Relaxed structures: PdPtSTe

The amount of Bi in PdPtSTe was varied, by putting it in place of one Pt atom in cells of 32 and 16 atoms. In each cell the atoms and the lattice relaxed.

Bi substituting for Pt in PdPtSTe (Pmm2), 12.5% Bi, relaxed in PBEsol (GPAW):
32
Lattice="-7.3732 0 -6.4778 7.4278 0 -6.5399 0.0273 -7.4157 -6.5088" pbc="T T T"
Pd 1.944 -7.2 -16.127
S 0.091 -7.399 -14.62
S 0.091 -3.725 -14.62
Pt -0.234 -5.562 -13.158
Pt 3.873 -5.562 -13.174
Pt -3.35 -5.562 -13.144
Pt 0.363 -1.92 -13.121
Te -3.645 -7.4 -11.376
Te 0.048 -7.381 -11.379
Te -3.645 -3.724 -11.376
Te 0.048 -3.743 -11.379
Te 3.753 -3.685 -11.409
Te 0.082 -0.084 -11.34
Pd 1.947 -7.196 -9.653
Pd 1.947 -3.927 -9.653
Pd -5.484 -3.924 -9.587
Pd -1.796 -3.364 -9.641
Pd 5.618 -3.421 -9.634
Pd -1.783 -0.287 -9.603
S 0.148 -3.403 -8.252
S -3.682 -3.651 -8.108
S 3.776 -3.699 -8.131
S 3.718 -0.057 -8.139
S -3.624 -0.009 -8.1
Bi -0.865 -5.562 -6.951
Pt 3.469 -1.876 -6.644
Pt -3.932 -1.833 -6.613
Pt 0.335 -1.789 -6.612
Te 3.726 -0.024 -4.9
Te 0.054 -3.624 -4.831
Pd -1.824 -0.344 -3.132
S 0.12 -0.305 -1.743

Bi substituting for Pt in PdPtSTe (Pmm2), 25% Bi, relaxed in PBEsol (GPAW):
16
Lattice="0 7.5515 0 0.2616 -3.7758 -6.4708 -7.554 3.7758 0.2903" pbc="T T T"
Te 0.084 -0.002 -4.776
Te 0.084 3.785 -4.776
Te -3.607 0.056 -4.677
Te -3.607 3.726 -4.677
Pd -1.7 -0.004 -2.933
Pd -5.462 3.558 -2.909
Pd -1.7 3.787 -2.933
Pd -5.462 7.776 -2.909
S -3.627 3.785 -1.425
S -3.627 7.549 -1.425
S -7.226 3.548 -1.338
S -7.226 7.786 -1.338
Bi -1.018 1.891 -0.56
Pt -3.722 5.667 0.018
Pt -3.775 1.891 0.091
Pt -7.473 9.443 0.268
